Tetragonal LaScB4C4 from first principles

LaScB4C4 was derived from YB2C2 (P4/mbm) by replacing 50% of the Y by La in an ordered pattern, then replacing Y by Sc.

Structure relaxed by PBEsol in the program VASP. Relaxed separately: the machine-learned potential MACE-MPA-0.

Computing times, on virtual CPUs of a shared server
Method | k-points | One run
PBEsol (VASP) | 6×6×9 | not given
MS2 (GPAW) | 6×6×9 | 8.7 min on 2 CPUs
MACE-MPA-0 | n/a | under 1 s on 1 CPU
One run is the wall time to compute the 10-atom cell from scratch, at fixed geometry with those k-points, plus any analysis of its bands, orbitals and charges, which differs between methods.

The density of states is a broadened average over interpolated bands, and can be 20% or more from the value at the Fermi level itself. The formation energy's elemental references include diamond-cubic C.

The crystal is tetragonal (P4/m). Its primitive cell in JSON:
{"lattice_angstrom": [[-5.3424, 0.0, 0.0], [0.0, 5.3424, 0.0], [0.0, 0.0, -3.5953]], "species": ["B", "B", "B", "B", "C", "C", "C", "C", "La", "Sc"], "fractional": [[0.1323, 0.359, 0.5], [0.8677, 0.641, 0.5], [0.641, 0.1323, 0.5], [0.359, 0.8677, 0.5], [0.3347, 0.159, 0.5], [0.6653, 0.841, 0.5], [0.841, 0.3347, 0.5], [0.159, 0.6653, 0.5], [0.5, 0.5, 0.0], [0.0, 0.0, 0.0]]}

Property | Method and value
Formation energy (eV/atom) | PBEsol gives −0.395, MACE-MPA-0 gives −0.385
Volume per atom (Å³) | PBEsol gives 10.26, MACE-MPA-0 gives 10.28
Density of states at E_F (states/eV per atom) | PBEsol gives 0.20

It has no band gap in PBEsol.

At 0 K, MACE-MPA-0 finds it unstable, with imaginary vibration at the zone centre (down to 83i cm⁻¹).